Relaxed structures: Ti8C5

One point defect at a time was put into Ti8C5: O interstitial; H interstitial. The perfect cell has 26 atoms. Its lattice was held, and the atoms relaxed.

A neutral O interstitial in Ti8C5 (R-3m), 26-atom cell, relaxed in PBE (VASP):
{"group": "C2/m", "cell": {"a": 10.625, "b": 6.135, "c": 10.53, "beta": 109.65}, "sites": [["C", "2a", 0, 0, 0], ["C", "2d", 0, 0.5, 0.5], ["C", "4i", 0.2469, 0, 0.7468], ["C", "4i", 0.2488, 0.5, 0.7525], ["C", "8j", 0.0026, 0.2494, 0.2509], ["O", "2b", 0, 0.5, 0], ["Ti", "4i", 0.1158, 0.5, 0.8679], ["Ti", "4i", 0.1172, 0, 0.8673], ["Ti", "4i", 0.1204, 0.5, 0.3712], ["Ti", "4i", 0.1255, 0, 0.366], ["Ti", "8j", 0.124, 0.2467, 0.1295], ["Ti", "8j", 0.1242, 0.2586, 0.6328]]}

A neutral H interstitial in Ti8C5 (R-3m), 26-atom cell, relaxed in PBE (VASP):
{"group": "C2/m", "cell": {"a": 10.625, "b": 6.135, "c": 10.53, "beta": 109.65}, "sites": [["C", "2a", 0, 0, 0], ["C", "2d", 0, 0.5, 0.5], ["C", "4i", 0.2495, 0.5, 0.2494], ["C", "4i", 0.2499, 0, 0.2509], ["C", "8j", 0.0004, 0.2501, 0.7499], ["H", "2b", 0, 0.5, 0], ["Ti", "4i", 0.1179, 0.5, 0.3682], ["Ti", "4i", 0.119, 0, 0.8688], ["Ti", "4i", 0.1213, 0, 0.3659], ["Ti", "4i", 0.1232, 0.5, 0.8657], ["Ti", "8j", 0.125, 0.242, 0.1321], ["Ti", "8j", 0.1253, 0.2569, 0.6317]]}
